Relaxed structures: Ba3ZrTi2O9

Biaxial strain was applied to Ba3ZrTi2O9 in the (100) plane. Positive strain is tensile. Indices refer to the conventional cell of the ordered crystal (Cmm2). On the cubic axes of the simpler crystal in which Ti and Zr aren't told apart, (100) is of the type {110}. The atoms and the rest of the lattice relaxed, so that the only stress is the imposed one.

Ba3ZrTi2O9 (Cmm2), relaxed in r2SCAN (VASP):
{"group": "Cmm2", "cell": {"a": 5.719, "b": 17.161, "c": 4.172}, "sites": [["Ba", "2b", 0, 0.5, 0.0025], ["Ba", "4e", 0, 0.1697, 0.0083], ["O", "2a", 0, 0, 0.9921], ["O", "4c", 0.25, 0.25, 0.4846], ["O", "4e", 0, 0.3313, 0.9667], ["O", "8f", 0.2405, 0.4131, 0.4864], ["Ti", "4e", 0, 0.3316, 0.5291], ["Zr", "2a", 0, 0, 0.4959]]}

Ba3ZrTi2O9 (Cmm2), -0.8% biaxial strain in the (100) plane, relaxed in r2SCAN (VASP):
{"group": "Cmm2", "cell": {"a": 5.745, "b": 17.025, "c": 4.138}, "sites": [["Ba", "2b", 0, 0.5, 0.0016], ["Ba", "4e", 0, 0.1697, 0.0063], ["O", "2a", 0, 0, 0.9922], ["O", "4c", 0.25, 0.25, 0.4854], ["O", "4e", 0, 0.3314, 0.9699], ["O", "8f", 0.2403, 0.4132, 0.4868], ["Ti", "4e", 0, 0.3317, 0.5269], ["Zr", "2a", 0, 0, 0.4953]]}

Ba3ZrTi2O9 (Cmm2), -0.8% biaxial strain in the (100) plane, relaxed in PBEsol (VASP):
{"group": "Cmm2", "cell": {"a": 5.711, "b": 16.92, "c": 4.108}, "sites": [["Ba", "2b", 0, 0.5, 0.0021], ["Ba", "4e", 0, 0.1697, 0.0069], ["O", "2a", 0, 0, 0.9922], ["O", "4c", 0.25, 0.25, 0.4845], ["O", "4e", 0, 0.3313, 0.9722], ["O", "8f", 0.2401, 0.4131, 0.4859], ["Ti", "4e", 0, 0.3315, 0.5264], ["Zr", "2a", 0, 0, 0.4954]]}

Ba3ZrTi2O9 (Cmm2), +0.8% biaxial strain in the (100) plane, relaxed in r2SCAN (VASP):
{"group": "Cmm2", "cell": {"a": 5.694, "b": 17.3, "c": 4.204}, "sites": [["Ba", "2b", 0, 0.5, 0.0035], ["Ba", "4e", 0, 0.1696, 0.0103], ["O", "2a", 0, 0, 0.9918], ["O", "4c", 0.25, 0.25, 0.4839], ["O", "4e", 0, 0.3312, 0.9637], ["O", "8f", 0.2408, 0.413, 0.4859], ["Ti", "4e", 0, 0.3315, 0.5311], ["Zr", "2a", 0, 0, 0.4966]]}

Ba3ZrTi2O9 (Cmm2), +0.8% biaxial strain in the (100) plane, relaxed in PBEsol (VASP):
{"group": "Cmm2", "cell": {"a": 5.658, "b": 17.193, "c": 4.174}, "sites": [["Ba", "2b", 0, 0.5, 0.0043], ["Ba", "4e", 0, 0.1697, 0.0113], ["O", "2a", 0, 0, 0.9918], ["O", "4c", 0.25, 0.25, 0.4829], ["O", "4e", 0, 0.3311, 0.9661], ["O", "8f", 0.2407, 0.413, 0.4847], ["Ti", "4e", 0, 0.3314, 0.5308], ["Zr", "2a", 0, 0, 0.4966]]}

Ba3ZrTi2O9 (Cmm2), +1.6% biaxial strain in the (100) plane, relaxed in r2SCAN (VASP):
{"group": "Cmm2", "cell": {"a": 5.67, "b": 17.437, "c": 4.238}, "sites": [["Ba", "2b", 0, 0.5, 0.0045], ["Ba", "4e", 0, 0.1696, 0.0125], ["O", "2a", 0, 0, 0.9914], ["O", "4c", 0.25, 0.25, 0.4832], ["O", "4e", 0, 0.3312, 0.9606], ["O", "8f", 0.2411, 0.413, 0.4854], ["Ti", "4e", 0, 0.3314, 0.5329], ["Zr", "2a", 0, 0, 0.4974]]}

Ba3ZrTi2O9 (Cmm2), +1.6% biaxial strain in the (100) plane, relaxed in PBEsol (VASP):
{"group": "Cmm2", "cell": {"a": 5.632, "b": 17.329, "c": 4.207}, "sites": [["Ba", "2b", 0, 0.5, 0.0054], ["Ba", "4e", 0, 0.1696, 0.0137], ["O", "2a", 0, 0, 0.9915], ["O", "4c", 0.25, 0.25, 0.482], ["O", "4e", 0, 0.331, 0.963], ["O", "8f", 0.241, 0.4129, 0.4841], ["Ti", "4e", 0, 0.3313, 0.5326], ["Zr", "2a", 0, 0, 0.4974]]}

Ba3ZrTi2O9 (Cmm2), +1.6% biaxial strain in the (100) plane, other dimensions held, relaxed in r2SCAN (VASP):
{"group": "Cmm2", "cell": {"a": 5.719, "b": 17.437, "c": 4.238}, "sites": [["Ba", "2b", 0, 0.5, 0.005], ["Ba", "4e", 0, 0.1697, 0.0125], ["O", "2a", 0, 0, 0.9914], ["O", "4c", 0.25, 0.25, 0.4833], ["O", "4e", 0, 0.3312, 0.96], ["O", "8f", 0.2409, 0.4131, 0.4855], ["Ti", "4e", 0, 0.3316, 0.5329], ["Zr", "2a", 0, 0, 0.4974]]}

Ba3ZrTi2O9 (Cmm2), +1.6% biaxial strain in the (100) plane, other dimensions held, relaxed in PBEsol (VASP):
{"group": "Cmm2", "cell": {"a": 5.684, "b": 17.329, "c": 4.207}, "sites": [["Ba", "2b", 0, 0.5, 0.006], ["Ba", "4e", 0, 0.1697, 0.0138], ["O", "2a", 0, 0, 0.9915], ["O", "4c", 0.25, 0.25, 0.4822], ["O", "4e", 0, 0.331, 0.9623], ["O", "8f", 0.2408, 0.413, 0.4843], ["Ti", "4e", 0, 0.3314, 0.5325], ["Zr", "2a", 0, 0, 0.4973]]}
